Relaxed structures: Au2Ag3

In Au2Ag3, one Ag atom in 15 (next to 4 Ag and 8 Au) was replaced by Ni, Zn or Pt. All runs used one cell of 25 atoms, in which the atoms and the lattice relaxed.

Ni substituting for Ag (next to 4 Ag and 8 Au) in Au2Ag3 (I4/mmm), 1 in 15, relaxed in r2SCAN:
{"group": "I4/m", "cell": {"a": 6.44, "c": 20.578}, "sites": [["Ag", "4e", 0, 0, 0.201], ["Ag", "8h", 0.1071, 0.3009, 0.5], ["Ag", "16i", 0.0997, 0.3012, 0.3007], ["Au", "4e", 0, 0, 0.4004], ["Au", "16i", 0.0975, 0.2953, 0.0974], ["Ni", "2a", 0, 0, 0]]}

Ni substituting for Ag (next to 4 Ag and 8 Au) in Au2Ag3 (I4/mmm), 1 in 15, relaxed in PBEsol:
{"group": "I4/m", "cell": {"a": 6.373, "c": 20.306}, "sites": [["Ag", "4e", 0, 0, 0.2009], ["Ag", "8h", 0.1068, 0.301, 0.5], ["Ag", "16i", 0.0998, 0.301, 0.3006], ["Au", "4e", 0, 0, 0.4005], ["Au", "16i", 0.0977, 0.2959, 0.0978], ["Ni", "2a", 0, 0, 0]]}

Zn substituting for Ag (next to 4 Ag and 8 Au) in Au2Ag3 (I4/mmm), 1 in 15, relaxed in r2SCAN:
{"group": "I4/m", "cell": {"a": 6.483, "c": 20.475}, "sites": [["Ag", "4e", 0, 0, 0.2012], ["Ag", "8h", 0.1029, 0.2997, 0.5], ["Ag", "16i", 0.1, 0.301, 0.3003], ["Au", "4e", 0, 0, 0.3999], ["Au", "16i", 0.0984, 0.2968, 0.0982], ["Zn", "2a", 0, 0, 0]]}

Zn substituting for Ag (next to 4 Ag and 8 Au) in Au2Ag3 (I4/mmm), 1 in 15, relaxed in PBEsol:
{"group": "I4/m", "cell": {"a": 6.402, "c": 20.313}, "sites": [["Ag", "4e", 0, 0, 0.201], ["Ag", "8h", 0.1033, 0.3001, 0.5], ["Ag", "16i", 0.1, 0.3007, 0.3001], ["Au", "4e", 0, 0, 0.3999], ["Au", "16i", 0.0987, 0.2975, 0.0986], ["Zn", "2a", 0, 0, 0]]}

Pt substituting for Ag (next to 4 Ag and 8 Au) in Au2Ag3 (I4/mmm), 1 in 15, relaxed in r2SCAN:
{"group": "I4/m", "cell": {"a": 6.466, "c": 20.618}, "sites": [["Ag", "4e", 0, 0, 0.2011], ["Ag", "8h", 0.1031, 0.2994, 0.5], ["Ag", "16i", 0.0996, 0.3009, 0.3003], ["Au", "4e", 0, 0, 0.4001], ["Au", "16i", 0.099, 0.2985, 0.0993], ["Pt", "2a", 0, 0, 0]]}

Pt substituting for Ag (next to 4 Ag and 8 Au) in Au2Ag3 (I4/mmm), 1 in 15, relaxed in PBEsol:
{"group": "I4/m", "cell": {"a": 6.398, "c": 20.34}, "sites": [["Ag", "4e", 0, 0, 0.2009], ["Ag", "8h", 0.1025, 0.2995, 0.5], ["Ag", "16i", 0.0997, 0.3007, 0.3001], ["Au", "4e", 0, 0, 0.4], ["Au", "16i", 0.0992, 0.2987, 0.0995], ["Pt", "2a", 0, 0, 0]]}
